Crystal record: TaW3Rh2 (Cmmm)

TaW3Rh2 was built from TaW3Ag2 (Cmmm; itself made from W by substitution) by replacing Ag by Rh.

Method
Our DFT code relaxed the cell in r2SCAN, with our DFT code's soft PAW datasets, plane waves to 500 eV, Gaussian smearing of 0.1 eV. A copy was also relaxed with PBEsol (our DFT code).

Computing times, on virtual CPUs of a shared AMD EPYC server
Method | k-points | One run
r2SCAN (our DFT code) | 15×15×3 | 68 s on 1 CPU
PBEsol (our DFT code) | 15×15×3 | 65 s on 1 CPU
r2SCAN+rVV10 (our DFT code) | 15×15×3 | 78 s on 2 CPUs
MGGAC (VASP) | 15×15×3 | not given
HSE06 (our DFT code) | 12×12×3 | 42 s on 6 CPUs
HISS (our DFT code) | 12×12×3 | 39 s on 6 CPUs
PBEsol+DMFT (w2dynamics) | 12×12×4 | not given
One run is the wall time to compute the 6-atom cell from scratch, at fixed geometry with those k-points, plus any analysis of its bands, orbitals and charges, which differs between methods. DMFT's k-points and times are for primitive cells, which can have fewer atoms, and one run covers its bands and all the iterations of its loop.

The cell's proportions changed by 32% as it relaxed. The plasma energy is the unscreened one, from the bands' slopes on the Fermi surface, which was sampled on a fine grid of its own, and not on the k-mesh. It is not the plasmon's energy, which is shifted by transitions between bands. Among metals that have been measured, Drude fits to optical data mostly come within 10% of such values for simple and noble metals. They are up to about 40% lower for transition metals and their compounds, and lower still for strongly correlated ones. The mean over directions is a root mean square. Spin-orbit coupling can matter with Ta and W: in tests on metals with 5d elements, it lowered the plasma energy by 5% typically and 17% at most. The product ρλ of resistivity and mean free path follows from the Fermi surface alone, which was sampled on a fine grid of its own, and not on the k-mesh. It assumes one mean free path λ for all electrons, and gives neither ρ nor λ by itself. The smaller it is, the less resistivity a thin film's or wire's surfaces add. As a guide to real films it is rough: among metals that have been measured, fits to resistivity against thickness match it for some, and are larger for most, at times tenfold. The mean over directions is a harmonic one. Spin-orbit coupling can matter with Ta and W: in tests on W and Pt, it raised ρλ by 10 to 25%.

Structure
data_TaW3Rh2
_symmetry_space_group_name_H-M 'Cmmm'
_symmetry_Int_Tables_number 65
_cell_length_a 3.587
_cell_length_b 4.177
_cell_length_c 12.364
_cell_angle_alpha 90
_cell_angle_beta 90
_cell_angle_gamma 90
loop_
_atom_site_label
_atom_site_fract_x
_atom_site_fract_y
_atom_site_fract_z
Rh1 0 0.5 0.1649
Ta1 0 0 0
W1 0 0 0.3215
W2 0 0.5 0.5

Properties
Method | Formation energy (eV/atom) | Volume per atom (Å³) | Drude plasma energy (mean over directions), in eV | Resistivity times mean free path, ρλ (mean over directions), in 10⁻¹⁶ Ω m²
r2SCAN | −0.105 | 15.44 | 5.82 | 9.56
PBEsol | −0.117 | 15.24 | 6.09 | 9.03

It has no band gap in r2SCAN, and the states at the Fermi level are mainly W d, Rh d and Ta d. It has none in HSE06 or HISS either. Dynamical mean-field theory (PBEsol+DMFT in w2dynamics; U = 4.5 eV and J = 0.67 eV on Rh d) describes the paramagnet at 600 K. Such results depend on U and J. The paramagnet is a Fermi liquid. It has a mass enhancement of 1.0 and no large unscreened d moment.

Stability
At 0 K, PBEsol finds no imaginary vibration in a supercell of 300 atoms.